Crystal record: MnSn6 (Cmcm)

This crystal was modelled from MnAl6 (Cmcm) by replacing Al by Sn.

Method
The geometry is from r2SCAN (VASP, 500 eV cutoff) under symmetry constraints. Values from PBEsol (GPAW) and the machine-learned potential PET-OMat-S follow a separate relaxation.

Computing times, on virtual CPUs of a shared AMD EPYC server
Method | k-points | One run
r2SCAN (VASP) | 6×6×3 | not given
r2SCAN (GPAW) | 6×6×3 | 6.8 min on 8 CPUs
PBEsol (GPAW) | 6×6×3 | 4.1 min on 8 CPUs
r2SCAN+rVV10 (VASP) | 6×6×3 | not given
TM (VASP) | 6×6×3 | not given
PET-OMat-S | n/a | under 1 s on 1 CPU
PBEsol+DMFT (w2dynamics) | 6×6×4 | not given
One run is the wall time to compute the 14-atom cell from scratch, at fixed geometry with those k-points, plus any analysis of its bands, orbitals and charges, which differs between methods. DMFT's k-points and times are for primitive cells, which can have fewer atoms, and one run covers its bands and all the iterations of its loop.

The cell's proportions changed by 29% as it relaxed. A machine-learned potential finds that this structure, once disturbed, distorts and gains at least 52 meV per atom. r2SCAN tends to overstate a metal's moments. The formation energy's elemental references include antiferromagnetic fcc Mn. The density of states is a broadened average over interpolated bands, and can be 20% or more from the value at the Fermi level itself. The spins were started parallel, and another order may lie lower.

Structure
The crystal is orthorhombic (Cmcm). Its primitive cell in fractional coordinates:
a, b, c = 5.632, 5.632, 11.723 Å; α, β, γ = 90°, 90°, 73.78°
Sn 0.1717 0.1717 0
Sn 0.8283 0.8283 0
Sn 0.8283 0.8283 0.5
Sn 0.1717 0.1717 0.5
Sn 0.6037 0.3963 0.1135
Sn 0.3963 0.6037 0.8865
Sn 0.3963 0.6037 0.6135
Sn 0.6037 0.3963 0.3865
Sn 0.4757 0.9212 0.25
Sn 0.5243 0.0788 0.75
Sn 0.9212 0.4757 0.75
Sn 0.0788 0.5243 0.25
Mn 0.9535 0.0465 0.25
Mn 0.0465 0.9535 0.75

Stability
At 0 K, PET-OMat-S finds a vibration that is very soft or unstable. In r2SCAN it is unstable against its elements.

Properties
Property | r2SCAN | PBEsol | PET-OMat-S
Formation energy (eV/atom) | 0.217 | 0.113 | 0.110
Spin moment per atom (μB) | 0.52 | 0.43 | n/a
Volume per atom (Å³) | 25.50 | 24.00 | 25.77
Density of states within 0.4 eV of E_F (states/eV per atom) | 0.53 | 0.62 | n/a

It has no band gap in r2SCAN, and the states at the Fermi level are mainly Sn p and Mn d. Dynamical mean-field theory (PBEsol+DMFT in w2dynamics; U = 6 eV and J = 0.76 eV on Mn d) describes the paramagnet at 600 K. Such results depend on U and J. The paramagnet is a bad metal, in which d electrons of Mn scatter too strongly to form quasiparticles, so it has no mass enhancement. It has unscreened d moments of up to 3.5 μB.